Relaxed structures: W3Mo

A uniaxial stress strained W3Mo along [100]. Positive strain is tensile. Indices refer to the conventional cell of the ordered crystal (P2/m). On the cubic axes of the simpler crystal in which Mo and W aren't told apart, [100] is of the type <111>. The atoms and the rest of the lattice relaxed, so that the only stress is the imposed one.

W3Mo (P2/m), -1.5% uniaxial strain along [100], relaxed in PBEsol (VASP):
{"group": "P2/m", "cell": {"a": 2.696, "b": 4.468, "c": 5.24, "beta": 99.89}, "sites": [["Mo", "1g", 0.5, 0, 0.5], ["W", "1a", 0, 0, 0], ["W", "2n", 0.2519, 0.5, 0.7499]]}

W3Mo (P2/m), -0.75% uniaxial strain along [100], relaxed in PBEsol (VASP):
{"group": "P2/m", "cell": {"a": 2.716, "b": 4.456, "c": 5.23, "beta": 100.0}, "sites": [["Mo", "1g", 0.5, 0, 0.5], ["W", "1a", 0, 0, 0], ["W", "2n", 0.2518, 0.5, 0.7499]]}

W3Mo (P2/m), +0.75% uniaxial strain along [100], relaxed in PBEsol (VASP):
{"group": "P2/m", "cell": {"a": 2.757, "b": 4.435, "c": 5.211, "beta": 100.17}, "sites": [["Mo", "1g", 0.5, 0, 0.5], ["W", "1a", 0, 0, 0], ["W", "2n", 0.2516, 0.5, 0.7499]]}

W3Mo (P2/m), +1.5% uniaxial strain along [100], relaxed in PBEsol (VASP):
{"group": "P2/m", "cell": {"a": 2.778, "b": 4.425, "c": 5.201, "beta": 100.25}, "sites": [["Mo", "1g", 0.5, 0, 0.5], ["W", "1a", 0, 0, 0], ["W", "2n", 0.2515, 0.5, 0.7499]]}

W3Mo (P2/m), +1.5% uniaxial strain along [100], other dimensions held, relaxed in PBEsol (VASP):
{"group": "P2/m", "cell": {"a": 2.778, "b": 4.445, "c": 5.223, "beta": 100.24}, "sites": [["Mo", "1g", 0.5, 0, 0.5], ["W", "1a", 0, 0, 0], ["W", "2n", 0.2515, 0.5, 0.7499]]}
